Trigonal Lu3MnFeSb3O14 from first principles

This crystal was derived from La3Mn2Sb3O14 (R-3m) by replacing 50% of the Mn by Fe in an ordered pattern, then replacing La by Lu.

Method
r2SCAN: meta-GGA DFT (VASP), gave the structure
PBEsol: plane-wave DFT (VASP), relaxed for itself

Computing times, on virtual CPUs of a shared Intel Xeon server
Method | k-points | One run
r2SCAN (VASP) | 5×5×5 | not given
PBEsol (VASP) | 5×5×5 | not given
HSE06 (VASP) | 3×3×3 | not given
PBEsol+DMFT (w2dynamics) | 6×6×6 | 26 min on 8 CPUs
One run is the wall time to compute the 22-atom cell from scratch, at fixed geometry with those k-points, plus any analysis of its bands, orbitals and charges, which differs between methods. DMFT's k-points and times are for primitive cells, which can have fewer atoms, and one run covers its bands and all the iterations of its loop.

r2SCAN often misses the gap of magnetic compounds like this one. The formation energy's elemental references include antiferromagnetic fcc Mn. Bulk Lu3MnFeSb3O14 was computed with parallel spins. At its relaxed geometry under PBEsol, one antiparallel start ends about 15 meV per magnetic atom lower, so the moment, gap and stability given are not the ground state's.

Structure
The crystal is trigonal (R-3m). Its primitive cell in fractional coordinates:
a, b, c = 7.1, 7.1, 7.1 Å; α, β, γ = 62.25°, 62.25°, 62.25°
O 0.1173 0.1173 0.1173
O 0.8827 0.8827 0.8827
O 0.8224 0.417 0.8224
O 0.1776 0.583 0.1776
O 0.8224 0.8224 0.417
O 0.1776 0.1776 0.583
O 0.417 0.8224 0.8224
O 0.583 0.1776 0.1776
O 0.5995 0.1403 0.5995
O 0.4005 0.8597 0.4005
O 0.5995 0.5995 0.1403
O 0.4005 0.4005 0.8597
O 0.1403 0.5995 0.5995
O 0.8597 0.4005 0.4005
Fe 0 0 0
Mn 0.5 0.5 0.5
Sb 0.5 0.5 0
Sb 0 0.5 0.5
Sb 0.5 0 0.5
Lu 0 0 0.5
Lu 0.5 0 0
Lu 0 0.5 0

Properties
Formation energy (eV/atom): r2SCAN gives −2.449, PBEsol gives −2.190
Spin moment per atom (μB): r2SCAN gives 0.41, PBEsol gives 0.41
Volume per atom (Å³): r2SCAN gives 12.08, PBEsol gives 12.04

It has no band gap in r2SCAN, and the states at the Fermi level are mainly Fe d. Dynamical mean-field theory (PBEsol+DMFT in w2dynamics; U = 7.2 eV and J = 0.82 eV on Fe d; U = 6.8 eV and J = 0.76 eV on Mn d; a static U of 8 eV on O p and 2 eV on Sb p; no 4f states) describes the paramagnet at 600 K. Such results depend on U and J, and a gap is typically 0.6 eV off. The paramagnet is an insulator, whose states are 92% Fe and Mn d just below the gap and 2% just above. It has a gap of about 1.4 eV and unscreened d moments of up to 4.8 μB.

Stability
At 0 K, the machine-learned potential PET-OMat-S finds no imaginary vibration at the zone centre.